Relaxed structures: Hf2TiS6

Biaxial strain was applied to Hf2TiS6 in the (0001) plane. Positive strain is tensile. The atoms and the rest of the lattice relaxed, so that the only stress is the imposed one.

Hf2TiS6 (P-3m1), relaxed in HSE06+D3 (VASP):
{"group": "P-3m1", "cell": {"a": 3.548, "c": 17.877}, "sites": [["Hf", "2c", 0, 0, 0.3307], ["S", "2d", "1/3", "2/3", 0.0747], ["S", "2d", "1/3", "2/3", 0.4125], ["S", "2d", "1/3", "2/3", 0.7512], ["Ti", "1a", 0, 0, 0]]}

Hf2TiS6 (P-3m1), relaxed in rVV10 (our DFT code):
{"group": "P-3m1", "cell": {"a": 3.603, "c": 17.394}, "sites": [["Hf", "2c", 0, 0, 0.3304], ["S", "2d", "1/3", "2/3", 0.0779], ["S", "2d", "1/3", "2/3", 0.4157], ["S", "2d", "1/3", "2/3", 0.7549], ["Ti", "1a", 0, 0, 0]]}

Hf2TiS6 (P-3m1), relaxed in LDA (GPAW):
{"group": "P-3m1", "cell": {"a": 3.49, "c": 16.758}, "sites": [["Hf", "2c", 0, 0, 0.33], ["S", "2d", "1/3", "2/3", 0.0803], ["S", "2d", "1/3", "2/3", 0.4182], ["S", "2d", "1/3", "2/3", 0.7582], ["Ti", "1a", 0, 0, 0]]}

Hf2TiS6 (P-3m1), -2% biaxial strain in the (0001) plane, relaxed in HSE06+D3 (VASP):
{"group": "P-3m1", "cell": {"a": 3.478, "c": 17.989}, "sites": [["Hf", "2c", 0, 0, 0.3309], ["S", "2d", "1/3", "2/3", 0.0759], ["S", "2d", "1/3", "2/3", 0.4139], ["S", "2d", "1/3", "2/3", 0.7521], ["Ti", "1a", 0, 0, 0]]}

Hf2TiS6 (P-3m1), -2% biaxial strain in the (0001) plane, relaxed in rVV10 (our DFT code):
{"group": "P-3m1", "cell": {"a": 3.531, "c": 17.559}, "sites": [["Hf", "2c", 0, 0, 0.3305], ["S", "2d", "1/3", "2/3", 0.0789], ["S", "2d", "1/3", "2/3", 0.4167], ["S", "2d", "1/3", "2/3", 0.7558], ["Ti", "1a", 0, 0, 0]]}

Hf2TiS6 (P-3m1), -2% biaxial strain in the (0001) plane, relaxed in r2SCAN+D3(BJ) (our DFT code):
{"group": "P-3m1", "cell": {"a": 3.493, "c": 17.573}, "sites": [["Hf", "2c", 0, 0, 0.3303], ["S", "2d", "1/3", "2/3", 0.0779], ["S", "2d", "1/3", "2/3", 0.4154], ["S", "2d", "1/3", "2/3", 0.7547], ["Ti", "1a", 0, 0, 0]]}

Hf2TiS6 (P-3m1), -1% biaxial strain in the (0001) plane, relaxed in HSE06+D3 (VASP):
{"group": "P-3m1", "cell": {"a": 3.513, "c": 17.93}, "sites": [["Hf", "2c", 0, 0, 0.3307], ["S", "2d", "1/3", "2/3", 0.0753], ["S", "2d", "1/3", "2/3", 0.4132], ["S", "2d", "1/3", "2/3", 0.7517], ["Ti", "1a", 0, 0, 0]]}

Hf2TiS6 (P-3m1), -1% biaxial strain in the (0001) plane, relaxed in rVV10 (our DFT code):
{"group": "P-3m1", "cell": {"a": 3.567, "c": 17.476}, "sites": [["Hf", "2c", 0, 0, 0.3304], ["S", "2d", "1/3", "2/3", 0.0784], ["S", "2d", "1/3", "2/3", 0.4162], ["S", "2d", "1/3", "2/3", 0.7554], ["Ti", "1a", 0, 0, 0]]}

Hf2TiS6 (P-3m1), -1% biaxial strain in the (0001) plane, relaxed in r2SCAN+D3(BJ) (our DFT code):
{"group": "P-3m1", "cell": {"a": 3.528, "c": 17.499}, "sites": [["Hf", "2c", 0, 0, 0.3302], ["S", "2d", "1/3", "2/3", 0.0773], ["S", "2d", "1/3", "2/3", 0.4148], ["S", "2d", "1/3", "2/3", 0.7543], ["Ti", "1a", 0, 0, 0]]}

Hf2TiS6 (P-3m1), +1% biaxial strain in the (0001) plane, relaxed in HSE06+D3 (VASP):
{"group": "P-3m1", "cell": {"a": 3.584, "c": 17.822}, "sites": [["Hf", "2c", 0, 0, 0.3306], ["S", "2d", "1/3", "2/3", 0.0741], ["S", "2d", "1/3", "2/3", 0.4118], ["S", "2d", "1/3", "2/3", 0.7506], ["Ti", "1a", 0, 0, 0]]}

Hf2TiS6 (P-3m1), +1% biaxial strain in the (0001) plane, relaxed in rVV10 (our DFT code):
{"group": "P-3m1", "cell": {"a": 3.639, "c": 17.304}, "sites": [["Hf", "2c", 0, 0, 0.3303], ["S", "2d", "1/3", "2/3", 0.0774], ["S", "2d", "1/3", "2/3", 0.4151], ["S", "2d", "1/3", "2/3", 0.7545], ["Ti", "1a", 0, 0, 0]]}

Hf2TiS6 (P-3m1), +1% biaxial strain in the (0001) plane, relaxed in r2SCAN+D3(BJ) (our DFT code):
{"group": "P-3m1", "cell": {"a": 3.6, "c": 17.352}, "sites": [["Hf", "2c", 0, 0, 0.3301], ["S", "2d", "1/3", "2/3", 0.0762], ["S", "2d", "1/3", "2/3", 0.4136], ["S", "2d", "1/3", "2/3", 0.7534], ["Ti", "1a", 0, 0, 0]]}

Hf2TiS6 (P-3m1), +2% biaxial strain in the (0001) plane, relaxed in HSE06+D3 (VASP):
{"group": "P-3m1", "cell": {"a": 3.62, "c": 17.754}, "sites": [["Hf", "2c", 0, 0, 0.3305], ["S", "2d", "1/3", "2/3", 0.0735], ["S", "2d", "1/3", "2/3", 0.4112], ["S", "2d", "1/3", "2/3", 0.7501], ["Ti", "1a", 0, 0, 0]]}

Hf2TiS6 (P-3m1), +2% biaxial strain in the (0001) plane, relaxed in rVV10 (our DFT code):
{"group": "P-3m1", "cell": {"a": 3.675, "c": 17.211}, "sites": [["Hf", "2c", 0, 0, 0.3302], ["S", "2d", "1/3", "2/3", 0.0769], ["S", "2d", "1/3", "2/3", 0.4146], ["S", "2d", "1/3", "2/3", 0.7541], ["Ti", "1a", 0, 0, 0]]}

Hf2TiS6 (P-3m1), +2% biaxial strain in the (0001) plane, relaxed in r2SCAN+D3(BJ) (our DFT code):
{"group": "P-3m1", "cell": {"a": 3.635, "c": 17.273}, "sites": [["Hf", "2c", 0, 0, 0.33], ["S", "2d", "1/3", "2/3", 0.0757], ["S", "2d", "1/3", "2/3", 0.413], ["S", "2d", "1/3", "2/3", 0.753], ["Ti", "1a", 0, 0, 0]]}

Hf2TiS6 (P-3m1), +2% biaxial strain in the (0001) plane, relaxed in LDA (GPAW):
{"group": "P-3m1", "cell": {"a": 3.56, "c": 16.634}, "sites": [["Hf", "2c", 0, 0, 0.3298], ["S", "2d", "1/3", "2/3", 0.079], ["S", "2d", "1/3", "2/3", 0.4167], ["S", "2d", "1/3", "2/3", 0.7572], ["Ti", "1a", 0, 0, 0]]}

Hf2TiS6 (P-3m1), +2% biaxial strain in the (0001) plane, other dimensions held, relaxed in HSE06+D3 (VASP):
{"group": "P-3m1", "cell": {"a": 3.62, "c": 17.889}, "sites": [["Hf", "2c", 0, 0, 0.3306], ["S", "2d", "1/3", "2/3", 0.073], ["S", "2d", "1/3", "2/3", 0.4107], ["S", "2d", "1/3", "2/3", 0.7494], ["Ti", "1a", 0, 0, 0]]}

Hf2TiS6 (P-3m1), +2% biaxial strain in the (0001) plane, other dimensions held, relaxed in rVV10 (our DFT code):
{"group": "P-3m1", "cell": {"a": 3.675, "c": 17.394}, "sites": [["Hf", "2c", 0, 0, 0.3303], ["S", "2d", "1/3", "2/3", 0.0762], ["S", "2d", "1/3", "2/3", 0.4138], ["S", "2d", "1/3", "2/3", 0.7533], ["Ti", "1a", 0, 0, 0]]}

Hf2TiS6 (P-3m1), +2% biaxial strain in the (0001) plane, other dimensions held, relaxed in r2SCAN+D3(BJ) (our DFT code):
{"group": "P-3m1", "cell": {"a": 3.635, "c": 17.423}, "sites": [["Hf", "2c", 0, 0, 0.33], ["S", "2d", "1/3", "2/3", 0.0751], ["S", "2d", "1/3", "2/3", 0.4123], ["S", "2d", "1/3", "2/3", 0.7524], ["Ti", "1a", 0, 0, 0]]}
